Relaxed structures: Ba2TiNbS6

A uniaxial stress strained Ba2TiNbS6 along [1-100]. Positive strain is tensile. The atoms and the rest of the lattice relaxed, so that the only stress is the imposed one.

Ba2TiNbS6 (P-3m1), -0.8% uniaxial strain along [1-100], relaxed in PBEsol (VASP):
{"group": "C2/m", "cell": {"a": 11.58, "b": 6.759, "c": 5.689, "beta": 90.07}, "sites": [["Ba", "4i", 0.1662, 0.5, 0.2494], ["Nb", "2a", 0, 0, 0], ["S", "4i", 0.1709, 0, 0.2536], ["S", "8j", 0.0856, 0.2545, 0.747], ["Ti", "2c", 0, 0, 0.5]]}

Ba2TiNbS6 (P-3m1), -1.6% uniaxial strain along [1-100], relaxed in PBEsol (VASP):
{"group": "C2/m", "cell": {"a": 11.486, "b": 6.781, "c": 5.693, "beta": 90.16}, "sites": [["Ba", "4i", 0.1657, 0.5, 0.2494], ["Nb", "2a", 0, 0, 0], ["S", "4i", 0.1718, 0, 0.2541], ["S", "8j", 0.0861, 0.2539, 0.7473], ["Ti", "2c", 0, 0, 0.5]]}

Ba2TiNbS6 (P-3m1), -2.4% uniaxial strain along [1-100], relaxed in PBEsol (VASP):
{"group": "C2/m", "cell": {"a": 11.393, "b": 6.805, "c": 5.698, "beta": 90.27}, "sites": [["Ba", "4i", 0.1651, 0.5, 0.2493], ["Nb", "2a", 0, 0, 0], ["S", "4i", 0.1727, 0, 0.2548], ["S", "8j", 0.0867, 0.2532, 0.7476], ["Ti", "2c", 0, 0, 0.5]]}

Ba2TiNbS6 (P-3m1), -2.4% uniaxial strain along [1-100], other dimensions held, relaxed in PBEsol (VASP):
{"group": "C2/m", "cell": {"a": 11.393, "b": 6.739, "c": 5.684, "beta": 90.0}, "sites": [["Ba", "4i", 0.1655, 0.5, 0.2493], ["Nb", "2a", 0, 0, 0], ["S", "4i", 0.1728, 0, 0.2533], ["S", "8j", 0.0866, 0.2551, 0.7467], ["Ti", "2c", 0, 0, 0.5]]}
